Crystal record: In2AlB3N6 (P3m1)

This crystal was modelled from Ga2AlB3N6 (P3m1; itself made from BN by substitution) by replacing Ga by In.

We optimised the atoms and lattice with plane-wave PBE+D3(BJ) in VASP, keeping the symmetry. We then ran r2SCAN (VASP) on the result.

Computing times, on virtual CPUs of a shared server
Method | k-points | One run
PBE+D3(BJ) (VASP) | 12×12×2 | 5.8 min on 1 CPU
r2SCAN (VASP) | 12×12×2 | 28 min on 4 CPUs
One run is the wall time to compute the 12-atom cell from scratch, at fixed geometry with those k-points, plus any analysis of its bands, orbitals and charges, which differs between methods.

An atom moved by 1.5 Å as the cell relaxed, so its bonds may not be those that it was built with. The cell's proportions changed by 23% as it relaxed. A machine-learned potential finds that this structure, once disturbed, distorts and gains at least 707 meV per atom. The density of states is a broadened average over interpolated bands, and can be 20% or more from the value at the Fermi level itself.

The crystal is trigonal (P3m1). Its primitive cell in POSCAR format:
In2AlB3N6
1.0
2.6646 0 0
-1.3323 2.3076 0
0 0 22.7294
B N Al In
3 6 1 2
Direct
0 0 0.0823
0 0 0.5596
0 0 0.9343
0.6667 0.3333 0.0822
0.3333 0.6667 0.3252
0.6667 0.3333 0.433
0.3333 0.6667 0.5602
0.6667 0.3333 0.6953
0.3333 0.6667 0.9345
0 0 0.3784
0 0 0.2453
0 0 0.7697

Property | Method and value
Formation energy (eV/atom) | PBE+D3(BJ) gives 0.174
Volume per atom (Å³) | PBE+D3(BJ) gives 11.65
Density of states within 0.4 eV of E_F (states/eV per atom) | PBE+D3(BJ) gives 0.45, r2SCAN gives 0.41

It has no band gap in PBE+D3(BJ), and the states at the Fermi level are mainly N p.

In PBE+D3(BJ) it is unstable against its elements.